Relaxed structures: Y2Pt2Sn

In Y2Pt2Sn, one Pt atom in 12 was replaced by Fe, Ni or Ag. All runs used one cell of 30 atoms, in which the atoms and the lattice relaxed.

Y2Pt2Sn (P4/mbm), relaxed in PBEsol:
{"group": "P4/mbm", "cell": {"a": 7.624, "c": 3.679}, "sites": [["Pt", "4h", 0.129, 0.371, 0.5], ["Sn", "2b", 0, 0, 0.5], ["Y", "4g", 0.1712, 0.6712, 0]]}

Y2Pt2Sn (P4/mbm), relaxed in HSE06:
{"group": "P4/mbm", "cell": {"a": 7.69, "c": 3.707}, "sites": [["Pt", "4h", 0.1284, 0.3716, 0.5], ["Sn", "2b", 0, 0, 0.5], ["Y", "4g", 0.1716, 0.6716, 0]]}

Fe substituting for Pt in Y2Pt2Sn (P4/mbm), 1 in 12, spin-polarized, relaxed in PBEsol:
{"group": "Amm2", "cell": {"a": 11.087, "b": 10.771, "c": 10.701}, "sites": [["Fe", "2a", 0, 0, 0.8748], ["Pt", "2a", 0, 0, 0.1109], ["Pt", "4c", 0.3322, 0, 0.8712], ["Pt", "4c", 0.3349, 0, 0.1303], ["Pt", "4d", 0, 0.1292, 0.4977], ["Pt", "8f", 0.3322, 0.1284, 0.5], ["Sn", "4d", 0, 0.2401, 0.7561], ["Sn", "8f", 0.3347, 0.2498, 0.2501], ["Y", "2b", 0.5, 0, 0.3299], ["Y", "2b", 0.5, 0, 0.6715], ["Y", "4c", 0.1645, 0, 0.3256], ["Y", "4c", 0.1656, 0, 0.6734], ["Y", "4e", 0.5, 0.1717, 0.999], ["Y", "8f", 0.1694, 0.1725, 0.0014]]}

Fe substituting for Pt in Y2Pt2Sn (P4/mbm), 1 in 12, spin-polarized, relaxed in HSE06 (doubtful):
{"group": "Amm2", "cell": {"a": 11.147, "b": 10.889, "c": 10.86}, "sites": [["Fe", "2a", 0, 0, 0.876], ["Pt", "2a", 0, 0, 0.1139], ["Pt", "4c", 0.3294, 0, 0.8718], ["Pt", "4c", 0.3341, 0, 0.1285], ["Pt", "4d", 0, 0.1279, 0.4984], ["Pt", "8f", 0.3352, 0.1275, 0.4987], ["Sn", "4d", 0, 0.2459, 0.7533], ["Sn", "8f", 0.335, 0.2495, 0.7513], ["Y", "2b", 0.5, 0, 0.3272], ["Y", "2b", 0.5, 0, 0.6734], ["Y", "4c", 0.1662, 0, 0.3261], ["Y", "4c", 0.171, 0, 0.6679], ["Y", "4e", 0.5, 0.1707, 0.999], ["Y", "8f", 0.1708, 0.1747, 0.0048]]}

Ni substituting for Pt in Y2Pt2Sn (P4/mbm), 1 in 12, relaxed in PBEsol:
{"group": "Amm2", "cell": {"a": 11.031, "b": 10.771, "c": 10.716}, "sites": [["Ni", "2a", 0, 0, 0.8715], ["Pt", "2a", 0, 0, 0.1169], ["Pt", "4c", 0.3347, 0, 0.1299], ["Pt", "4c", 0.3347, 0, 0.8714], ["Pt", "4d", 0, 0.1291, 0.4994], ["Pt", "8f", 0.3301, 0.1287, 0.5005], ["Sn", "4d", 0, 0.2436, 0.7536], ["Sn", "8f", 0.333, 0.2498, 0.2499], ["Y", "2b", 0.5, 0, 0.3308], ["Y", "2b", 0.5, 0, 0.67], ["Y", "4c", 0.1645, 0, 0.3265], ["Y", "4c", 0.1645, 0, 0.6751], ["Y", "4e", 0.5, 0.1732, 0.0003], ["Y", "8f", 0.1663, 0.17, 0.9992]]}

Ni substituting for Pt in Y2Pt2Sn (P4/mbm), 1 in 12, relaxed in HSE06:
{"group": "Amm2", "cell": {"a": 11.109, "b": 10.87, "c": 10.814}, "sites": [["Ni", "2a", 0, 0, 0.8707], ["Pt", "2a", 0, 0, 0.1165], ["Pt", "4c", 0.3343, 0, 0.8719], ["Pt", "4c", 0.3344, 0, 0.1292], ["Pt", "4d", 0, 0.1284, 0.4989], ["Pt", "8f", 0.3305, 0.1281, 0.5006], ["Sn", "4d", 0, 0.2442, 0.7537], ["Sn", "8f", 0.3333, 0.2499, 0.2501], ["Y", "2b", 0.5, 0, 0.3301], ["Y", "2b", 0.5, 0, 0.6706], ["Y", "4c", 0.1647, 0, 0.6751], ["Y", "4c", 0.165, 0, 0.3264], ["Y", "4e", 0.5, 0.1733, 0.0005], ["Y", "8f", 0.1663, 0.1706, 0.9996]]}

Ag substituting for Pt in Y2Pt2Sn (P4/mbm), 1 in 12, relaxed in PBEsol:
{"group": "Amm2", "cell": {"a": 11.025, "b": 10.81, "c": 10.829}, "sites": [["Ag", "2a", 0, 0, 0.8713], ["Pt", "2a", 0, 0, 0.1246], ["Pt", "4c", 0.3279, 0, 0.8704], ["Pt", "4c", 0.3329, 0, 0.1279], ["Pt", "4d", 0, 0.1287, 0.4982], ["Pt", "8f", 0.3369, 0.1286, 0.4983], ["Sn", "4d", 0, 0.2495, 0.2507], ["Sn", "8f", 0.3348, 0.2486, 0.7519], ["Y", "2b", 0.5, 0, 0.3265], ["Y", "2b", 0.5, 0, 0.6732], ["Y", "4c", 0.1671, 0, 0.328], ["Y", "4c", 0.1711, 0, 0.6637], ["Y", "4e", 0.5, 0.1688, 0.9996], ["Y", "8f", 0.1701, 0.1747, 0.0067]]}

Ag substituting for Pt in Y2Pt2Sn (P4/mbm), 1 in 12, relaxed in HSE06:
{"group": "Amm2", "cell": {"a": 11.075, "b": 10.924, "c": 10.95}, "sites": [["Ag", "2a", 0, 0, 0.872], ["Pt", "2a", 0, 0, 0.1234], ["Pt", "4c", 0.3276, 0, 0.8712], ["Pt", "4c", 0.3332, 0, 0.1265], ["Pt", "4d", 0, 0.1277, 0.498], ["Pt", "8f", 0.337, 0.1275, 0.498], ["Sn", "4d", 0, 0.249, 0.2507], ["Sn", "8f", 0.335, 0.2482, 0.7525], ["Y", "2b", 0.5, 0, 0.3258], ["Y", "2b", 0.5, 0, 0.6739], ["Y", "4c", 0.1674, 0, 0.3272], ["Y", "4c", 0.1718, 0, 0.6633], ["Y", "4e", 0.5, 0.1694, 0.9998], ["Y", "8f", 0.1705, 0.1757, 0.0075]]}
